Relaxed structures: HfSnS4

The amount of Sb in HfSnS4 was varied, by putting it in place of one Hf atom in cells of 54 and 24 atoms. In each cell the atoms and the lattice relaxed.

Sb substituting for Hf in HfSnS4 (P-3m1), 11.1% Sb, spin-polarized, relaxed in PBE+D3(BJ):
{"group": "R-3m", "cell": {"a": 10.946, "c": 34.691}, "sites": [["Hf", "6c", 0, 0, 0.3341], ["Hf", "18f", 0, 0.3365, 0], ["S", "18h", 0.1048, 0.5524, 0.625], ["S", "18h", 0.1103, 0.2206, 0.2916], ["S", "18h", 0.1108, 0.5554, 0.4571], ["S", "18h", 0.111, 0.2221, 0.625], ["S", "18h", 0.111, 0.2221, 0.124], ["S", "18h", 0.1111, 0.2222, 0.4572], ["Sb", "3a", 0, 0, 0], ["Sn", "3b", 0, 0, 0.5], ["Sn", "6c", 0, 0, 0.1668], ["Sn", "18g", 0, 0.3332, 0.5]]}

Sb substituting for Hf in HfSnS4 (P-3m1), 25% Sb, relaxed in PBE+D3(BJ):
{"group": "P-3m1", "cell": {"a": 7.326, "c": 11.578}, "sites": [["Hf", "3f", 0, 0.5, 0.5], ["S", "2d", "1/3", "2/3", 0.3758], ["S", "2d", "1/3", "2/3", 0.8718], ["S", "6i", 0.1668, 0.3336, 0.1277], ["S", "6i", 0.17, 0.3401, 0.6253], ["Sb", "1b", 0, 0, 0.5], ["Sn", "1a", 0, 0, 0], ["Sn", "3e", 0, 0.5, 0]]}
